Trigonal TaSi4C3Ge2 from first principles

TaSi4C3Ge2 was built from SnSi4C3Ge2 (P3m1; itself made from SiC by substitution) by replacing Sn by Ta.

How was it computed?
rev-vdW-DF2: plane-wave DFT (VASP), gave the structure

Computing times, on virtual CPUs of a shared server
Method | k-points | One run
rev-vdW-DF2 (VASP) | 11×11×2 | 2.3 min on 2 CPUs
One run is the wall time to compute the 10-atom cell from scratch, at fixed geometry with those k-points, plus any analysis of its bands, orbitals and charges, which differs between methods.

A machine-learned potential finds that this structure, once disturbed, distorts and gains at least 59 meV per atom. The density of states is a broadened average over interpolated bands, and can be 20% or more from the value at the Fermi level itself. The formation energy's elemental references include diamond-cubic C.

Where are the atoms?
data_TaSi4C3Ge2
_symmetry_space_group_name_H-M 'P3m1'
_symmetry_Int_Tables_number 156
_cell_length_a 3.037
_cell_length_b 3.037
_cell_length_c 17.487
_cell_angle_alpha 90
_cell_angle_beta 90
_cell_angle_gamma 120
loop_
_atom_site_label
_atom_site_fract_x
_atom_site_fract_y
_atom_site_fract_z
C1 0 0 0.8978
C2 0 0 0.6076
C3 0.3333 0.6667 0.7523
Si1 0 0 0.788
Si2 0.3333 0.6667 0.9339
Si3 0.6667 0.3333 0.2077
Si4 0.3333 0.6667 0.6421
Ge1 0.6667 0.3333 0.3567
Ge2 0.3333 0.6667 0.0773
Ta1 0 0 0.4867

What is known of its stability?
In rev-vdW-DF2 it is unstable against its elements.

What does the calculation predict?
Method | Formation energy (eV/atom) | Volume per atom (Å³) | Density of states at E_F (states/eV per atom)
rev-vdW-DF2 | 0.102 | 13.97 | 0.37

It has no band gap in rev-vdW-DF2.